Crystal record: Er2MnB4 (Ibam)

The starting structure is that of Y2FeC4 (Ibam), with Y replaced by Er, Fe replaced by Mn, and C replaced by B.

Method
VASP relaxed the atoms and the lattice in PBE, with PBE PAW potentials (B, Mn_pv, Er_3), a 520 eV cutoff, Gaussian smearing of 0.1 eV and 6×6×6 k-points along the computed cell's own vectors. The spins are collinear and spin–orbit coupling is left out, so no moment has an orbital part. An atom's moment is the part within a sphere round it, so the atoms' moments needn't add up to the cell's. In a test, such moments on V to Ni lay typically 0.2 to 0.4 μB from measured ordered moments. In a test, a search of spin orders like the one below ended with antiparallel spins for three in four known antiferromagnets, and with parallel ones for seven in eight ferromagnets.

Computing times, on virtual CPUs of a shared server
Method | k-points | Work | Runs | Total CPU time
PBE (VASP) | 6×6×6 | 1 cell of 14 atoms, relaxed | 7 | 4.1 h
A total includes any relaxation, mostly from another method's geometry, and further runs for band edges, spin states, other properties or references, whose cells and meshes can differ.

A machine-learned potential finds that the relaxed structure, once disturbed, distorts and gains about 436 meV per atom or more. The 4f electrons of Er are frozen in the core, as in Er³⁺, so no computed moment includes theirs. By Hund's rules the free ion has 9 μB, from spin and orbit together, and a crystal's field can lower that. The PBE formation energy is against the pure elements, each relaxed by the same method, and has no fitted corrections. In a test on known compounds, such values lay typically 0.05 eV per atom from measured enthalpies, and over 0.18 in one case of ten.

Structure
The crystal is orthorhombic (Ibam). Its 14-atom cell in fractional coordinates:
a, b, c = 6.95, 6.95, 6.95 Å; α, β, γ = 109.53°, 86.66°, 136.38°
B 0.635 0.146 0.781
B 0.365 0.854 0.219
B 0.135 0.354 0.4889
B 0.865 0.646 0.5111
B 0.5889 0.3326 0.9215
B 0.4111 0.6674 0.0785
B 0.0889 0.1674 0.2562
B 0.9111 0.8326 0.7438
Mn 0.75 0.75 0
Mn 0.25 0.25 0
Er 0.8618 0.3287 0.1905
Er 0.1382 0.6713 0.8095
Er 0.3618 0.1713 0.5331
Er 0.6382 0.8287 0.4669

Spin moments in μB, without the 4f electrons of Er, in the same order of atoms:
PBE: 0.10 0.10 0.10 0.10 −0.11 −0.11 −0.11 −0.11 2.44 2.44 0.05 0.05 0.05 0.05

Results
Net spin moment of the 14-atom cell, without the 4f electrons of Er: PBE gives 5.37 μB
Formation energy: PBE gives 0.029 eV/atom
Volume: PBE gives 14.95 Å³ per atom

In PBE the state given has parallel spins, and no gap or one of under 0.1 eV. Its spins started with sizes of 4 μB on Mn. The crystal was first relaxed from a start with parallel spins, and two other patterns of signs were then tried at that geometry. The first state is the one given. The nearest other had antiparallel spins that cancel, and lay 28 meV per atom of Mn above it. An order that wasn't tried may lie lower. The relaxation kept the symmetry of the atoms and their starting spins. Any distortions of under 0.02 Å were then averaged out.

As the formation energy is positive, the crystal is unstable against its elements in this method.